Crystal record: Cs2CaMgBi2 (P-4m2)

The starting structure is a calculated one from the Open Quantum Materials Database.

Structure relaxed by r2SCAN in our DFT code. Relaxed separately: PBEsol (our DFT code).

Computing times, on virtual CPUs of a shared AMD EPYC server
Method | k-points | One run
r2SCAN (our DFT code) | 5×5×3 | 35 s on 1 CPU
PBEsol (our DFT code) | 5×5×3 | 20 s on 1 CPU
r2SCAN+D3(BJ) (VASP) | 5×5×3 | not given
mTASK (VASP) | 5×5×3 | not given
r2SCAN0 (VASP) | 3×3×2 | not given
HSE06 (our DFT code) | 3×3×2 | 44 s on 1 CPU
One run is the wall time to compute the 6-atom cell from scratch, at fixed geometry with those k-points, plus any analysis of its bands, orbitals and charges, which differs between methods.

Spin-orbit coupling is left out of the properties listed below, though the crystal holds Bi. For the thermal conductivity, force constants were fitted to randomly displaced supercells, with k-meshes of their own, for the phonons' Boltzmann equation with three-phonon, four-phonon and isotope scattering. The crystal is perfect, ordered and at its 0 K volume, and conduction and scattering by electrons are left out. With r2SCAN or PBEsol, half of about 90 measured crystals came within a fifth and nine in ten within a factor of 2, not counting the softest and most anharmonic, for which no value is given. Heat that tunnels between modes is added, by Wigner's formula. A random alloy can conduct several times less than an ordered one, and tens of times less if its masses differ widely. A learned potential lacks long-range dipole forces, and is typically 10 to 25% from DFT.

Method | Band gap (eV) | Formation energy (eV/atom) | Volume per atom (Å³) | Mean lattice thermal conductivity at 300 K (W/(m K))
r2SCAN | 1.08 | −0.777 | 42.01 | 1.36
PBEsol | 0.71 | −0.644 | 40.33 | n/a

In r2SCAN the gap is indirect; the valence edge is mainly Bi p. mTASK in the program VASP disagrees on the band gap, giving 2.66 eV. r2SCAN0 typically makes a semiconductor's gap 0.7 eV too wide. The hybrid r2SCAN0 in the program VASP disagrees on the band gap, giving 2.02 eV.

At 0 K, r2SCAN finds no imaginary vibration at the zone centre.

data_Cs2CaMgBi2
_symmetry_space_group_name_H-M 'P-4m2'
_symmetry_Int_Tables_number 115
_cell_length_a 5.264
_cell_length_b 5.264
_cell_length_c 9.097
_cell_angle_alpha 90
_cell_angle_beta 90
_cell_angle_gamma 90
loop_
_atom_site_label
_atom_site_fract_x
_atom_site_fract_y
_atom_site_fract_z
Mg1 0.5 0.5 0
Ca1 0 0 0
Cs1 0 0.5 0.3573
Bi1 0.5 0 0.1884